Trigonal Nb2W2S5Se3 from first principles

The starting structure is that of WS2 (P6_3/mmc), with 3/8 of the S replaced by Se and 1/2 of the W replaced by Nb in one ordered arrangement.

PBE+D3(BJ): plane-wave DFT, gave the structure

Computing times, on virtual CPUs of a shared Intel Xeon (Granite Rapids) server
Method | k-points | One run
PBE+D3(BJ) | 11×11×1 | 40 s on 2 CPUs
HSE06 | 6×6×1 | 3.4 min on 2 CPUs
One run is the wall time to compute the 12-atom cell from scratch, at fixed geometry with those k-points, plus any analysis of its bands, orbitals and charges, which differs between methods.

The density of states is a broadened average over interpolated bands, and can be 20% or more from the value at the Fermi level itself. The orbitals' densities at the program's own Fermi level add up to more than the PBE+D3(BJ) density of states. Two such values in three are over 10% too low, and some by half. The formation energy's elemental references include the S8 molecule.

data_Nb2W2S5Se3
_symmetry_space_group_name_H-M 'P3m1'
_symmetry_Int_Tables_number 156
_cell_length_a 3.269
_cell_length_b 3.269
_cell_length_c 24.56
_cell_angle_alpha 90
_cell_angle_beta 90
_cell_angle_gamma 120
loop_
_atom_site_label
_atom_site_fract_x
_atom_site_fract_y
_atom_site_fract_z
S1 0.3333 0.6667 0.0571
S2 0.6667 0.3333 0.4451
S3 0.6667 0.3333 0.8045
S4 0.3333 0.6667 0.5631
S5 0.3333 0.6667 0.688
Se1 0.6667 0.3333 0.3141
Se2 0.3333 0.6667 0.1919
Se3 0.6667 0.3333 0.9394
Nb1 0.6667 0.3333 0.1202
Nb2 0.3333 0.6667 0.8677
W1 0.3333 0.6667 0.3834
W2 0.6667 0.3333 0.6255

Formation energy (eV/atom): PBE+D3(BJ) gives −0.912
Bulk modulus (GPa): PBE+D3(BJ) gives 59
Density of states within 0.4 eV of E_F (states/eV per atom): PBE+D3(BJ) gives 0.36
Shear modulus (GPa): PBE+D3(BJ) gives 34

The tight-binding model GFN1-xTB disagrees on the density of states within 0.4 eV of E_F, giving 0.55 states/eV per atom.